Relaxed structures: Ba2Ag

Films of Ba2Ag with (010) faces were cut to different thicknesses. Each has the bulk's composition, and bare surfaces. The in-plane lattice was held at the bulk's, and all atoms relaxed.

Ba2Ag (Pnma), relaxed in PBEsol (VASP):
{"group": "Pnma", "cell": {"a": 6.825, "b": 4.755, "c": 16.121}, "sites": [["Ag", "4c", 0.1157, 0.75, 0.9835], ["Ba", "4c", 0.1369, 0.25, 0.8362], ["Ba", "4c", 0.1401, 0.75, 0.5915]]}

The (010) surface of Ba2Ag (Pnma), 4.8 Å film, relaxed in r2SCAN (VASP):
12
Lattice="16.6424 0 0 0 6.9711 0 0 0 15.3775" pbc="T T F"
Ba 14.246 0.591 5.901
Ba 10.718 4.077 5.901
Ba 1.807 2.746 6.653
Ba 6.514 6.231 6.653
Ag 7.841 2.467 6.901
Ag 0.48 5.953 6.901
Ag 16.163 1.018 8.476
Ag 8.801 4.504 8.476
Ba 10.129 0.74 8.724
Ba 14.835 4.225 8.724
Ba 5.924 2.894 9.476
Ba 2.397 6.38 9.476

The (010) surface of Ba2Ag (Pnma), 4.8 Å film, relaxed in PBEsol (VASP):
12
Lattice="16.1212 0 0 0 6.825 0 0 0 15.3775" pbc="T T F"
Ba 13.777 0.667 5.948
Ba 10.405 4.079 5.948
Ba 1.75 2.611 6.684
Ba 6.311 6.023 6.684
Ag 7.573 2.426 6.863
Ag 0.488 5.838 6.863
Ag 15.633 0.987 8.514
Ag 8.549 4.399 8.514
Ba 9.81 0.802 8.694
Ba 14.372 4.214 8.694
Ba 5.716 2.746 9.43
Ba 2.345 6.158 9.43

The (010) surface of Ba2Ag (Pnma), 7.1 Å film, relaxed in r2SCAN (VASP):
18
Lattice="16.6424 0 0 0 6.9711 0 0 0 17.755" pbc="T T F"
Ba 1.477 2.624 6.366
Ba 6.844 6.109 6.366
Ba 14.008 0.789 6.481
Ba 10.955 4.275 6.481
Ag 8.003 2.652 6.661
Ag 0.319 6.138 6.661
Ba 9.87 0.905 8.877
Ag 16.419 0.947 8.877
Ba 5.577 2.616 8.877
Ag 8.544 4.432 8.877
Ba 15.093 4.391 8.877
Ba 2.744 6.101 8.877
Ag 8.003 2.652 11.093
Ag 0.319 6.138 11.093
Ba 14.008 0.789 11.274
Ba 10.955 4.275 11.274
Ba 1.477 2.624 11.389
Ba 6.844 6.109 11.389

The (010) surface of Ba2Ag (Pnma), 7.1 Å film, relaxed in PBEsol (VASP):
18
Lattice="16.1212 0 0 0 6.825 0 0 0 17.755" pbc="T T F"
Ba 1.467 2.539 6.425
Ba 6.593 5.952 6.425
Ba 13.548 0.822 6.587
Ba 10.634 4.235 6.587
Ag 7.736 2.583 6.665
Ag 0.325 5.996 6.665
Ba 9.52 0.91 8.877
Ag 15.936 0.939 8.877
Ba 5.382 2.511 8.877
Ba 14.662 4.323 8.877
Ag 8.246 4.352 8.877
Ba 2.678 5.924 8.877
Ag 7.736 2.583 11.09
Ag 0.325 5.996 11.09
Ba 13.548 0.822 11.168
Ba 10.634 4.235 11.168
Ba 1.467 2.539 11.33
Ba 6.593 5.952 11.33

The (010) surface of Ba2Ag (Pnma), 9.5 Å film, relaxed in r2SCAN (VASP):
24
Lattice="16.6424 0 0 0 6.9711 0 0 0 20.1324" pbc="T T F"
Ba 14.111 0.732 6.328
Ba 1.66 2.559 6.336
Ba 10.853 4.218 6.328
Ba 6.661 6.045 6.336
Ag 7.816 2.599 6.613
Ag 0.505 6.084 6.613
Ag 16.452 0.906 8.735
Ag 8.511 4.392 8.735
Ba 9.762 0.915 8.801
Ba 15.201 4.4 8.801
Ba 5.592 2.578 9.094
Ba 2.729 6.064 9.094
Ba 13.913 0.907 11.038
Ba 11.05 4.393 11.038
Ba 1.441 2.571 11.332
Ba 6.88 6.056 11.332
Ag 8.131 2.579 11.397
Ag 0.19 6.065 11.397
Ag 16.138 0.887 13.519
Ag 8.826 4.372 13.519
Ba 9.981 0.926 13.796
Ba 5.79 2.753 13.804
Ba 14.982 4.412 13.796
Ba 2.532 6.239 13.804

The (010) surface of Ba2Ag (Pnma), 9.5 Å film, relaxed in PBEsol (VASP):
24
Lattice="16.1212 0 0 0 6.825 0 0 0 20.1324" pbc="T T F"
Ba 13.681 0.739 6.433
Ba 10.501 4.152 6.433
Ba 1.678 2.476 6.457
Ba 6.383 5.889 6.457
Ag 7.506 2.53 6.667
Ag 0.554 5.942 6.667
Ba 9.435 0.898 8.816
Ag 15.968 0.868 8.788
Ag 8.214 4.281 8.788
Ba 14.747 4.31 8.816
Ba 5.379 2.481 9.157
Ba 2.682 5.894 9.157
Ba 13.439 0.931 10.975
Ba 10.742 4.344 10.975
Ba 1.374 2.515 11.317
Ag 7.907 2.544 11.345
Ba 6.686 5.927 11.317
Ag 0.153 5.957 11.345
Ag 15.567 0.883 13.465
Ag 8.615 4.295 13.465
Ba 9.738 0.936 13.675
Ba 5.62 2.673 13.699
Ba 14.443 4.349 13.675
Ba 2.441 6.086 13.699
